Relaxed structures: Fe4CoGe2

In Fe4CoGe2, every Ge atom was replaced by Si, Sn or Pb. Each began in the structure of Fe4CoGe2, and the atoms and the lattice relaxed within its symmetry.

Fe4CoSi2 (R-3m), held on the lattice of Fe4CoGe2, spin-polarized, relaxed in PBEsol (VASP):
{"group": "R-3m", "cell": {"a": 3.966, "c": 17.583}, "sites": [["Co", "3a", 0, 0, 0], ["Fe", "6c", 0, 0, 0.141], ["Fe", "6c", 0, 0, 0.4257], ["Si", "6c", 0, 0, 0.2803]]}
